Computed properties of LaDyNi4Ga2 (P-6m2)

This crystal was derived from LaYNi4Ga2 (P-6m2) by replacing Y by Dy.

The DFT code relaxed the cell in PBEsol, with the DFT code's soft PAW datasets, plane waves to 420 eV, Gaussian smearing of 0.1 eV. A copy was also relaxed with the machine-learned potential PET-OMat-S and r2SCAN.

Computing times, on virtual CPUs of a shared AMD EPYC server
Method | k-points | One run
PBEsol | 11×11×4 | 2.5 min on 2 CPUs
r2SCAN | 11×11×4 | 2.2 min on 4 CPUs
PET-OMat-S | n/a | under 1 s on 1 CPU
One run is the wall time to compute the 8-atom cell from scratch, at fixed geometry with those k-points, plus any analysis of its bands, orbitals and charges, which differs between methods.

PBEsol: Without U the 4f levels lie too near the Fermi level. r2SCAN: Without U the 4f levels lie too near the Fermi level. Bulk LaDyNi4Ga2 was computed with parallel spins. At its relaxed geometry under PBEsol, the lower of two antiparallel starts ends within 15 meV per magnetic atom, so the true order is left open.

The crystal is hexagonal (P-6m2). Its primitive cell in JSON:
{"lattice_angstrom": [[-2.0601, 3.5683, 0.0], [-2.0601, -3.5683, 0.0], [0.0, 0.0, 9.1133]], "species": ["Ni", "Ni", "Ni", "Ni", "Ga", "Ga", "Dy", "La"], "fractional": [[0.0, 0.0, 0.3116], [0.0, 0.0, 0.6884], [0.3333, 0.6667, 0.2051], [0.3333, 0.6667, 0.7949], [0.6667, 0.3333, 0.2637], [0.6667, 0.3333, 0.7363], [0.3333, 0.6667, 0.5], [0.0, 0.0, 0.0]]}

Property | PBEsol | PET-OMat-S | r2SCAN
Formation energy (eV/atom) | −0.521 | −0.535 | −0.445
Spin moment per atom (μB) | 0.60 | n/a | 0.61
Volume per atom (Å³) | 16.75 | 17.35 | 17.21
Bulk modulus (GPa) | n/a | 89 | n/a

It has no band gap in PBEsol.

At 0 K, PET-OMat-S finds no imaginary vibration in a supercell of 32 atoms.